Computed properties of Hf3Zr2TiN6 (C2/m)

The starting structure is that of ZrN (Fm-3m), with 1/2 of the Zr replaced by Hf and 1/6 of the Zr replaced by Ti in one ordered arrangement.

We optimised the atoms and lattice with plane-wave PBEsol in VASP, keeping the symmetry. For comparison we relaxed it with the machine-learned potential MACE-MPA-0.

Computing times, on virtual CPUs of a shared server
Method | k-points | One run
PBEsol (VASP) | 7×7×5 | 4.3 min on 2 CPUs
r2SCAN (VASP) | 7×7×5 | 3.3 min on 6 CPUs
MACE-MPA-0 | n/a | under 1 s on 1 CPU
One run is the wall time to compute the 12-atom cell from scratch, at fixed geometry with those k-points, plus any analysis of its bands, orbitals and charges, which differs between methods.

The density of states is a broadened average over interpolated bands, and can be 20% or more from the value at the Fermi level itself.

The crystal is monoclinic (C2/m). Its primitive cell in POSCAR format:
Hf3Zr2TiN6
1.0
5.0033 -2.2364 0
5.0033 2.2364 0
-2.0014 0 6.017
N Ti Zr Hf
6 1 2 3
Direct
0.8372 0.8372 0.6721
0.8349 0.8349 0.1641
0.1628 0.1628 0.3279
0.5 0.5 0.5
0.1651 0.1651 0.8359
0.5 0.5 0
0 0 0.5
0.3304 0.3304 0.6613
0.6696 0.6696 0.3387
0.3375 0.3375 0.1738
0.6625 0.6625 0.8262
0 0 0

Property | Method and value
Formation energy (eV/atom) | PBEsol gives −1.954, MACE-MPA-0 gives −1.771
Volume per atom (Å³) | PBEsol gives 11.22, MACE-MPA-0 gives 11.59
Bulk modulus (GPa) | MACE-MPA-0 gives 270
Density of states within 0.4 eV of E_F (states/eV per atom) | PBEsol gives 0.34
Highest phonon at Γ (cm⁻¹) | PBEsol gives 567, MACE-MPA-0 gives 515

It has no band gap in PBEsol, and the states at the Fermi level are mainly Ti d, Hf d and Zr d.

At 0 K, PBEsol finds no imaginary vibration at the zone centre.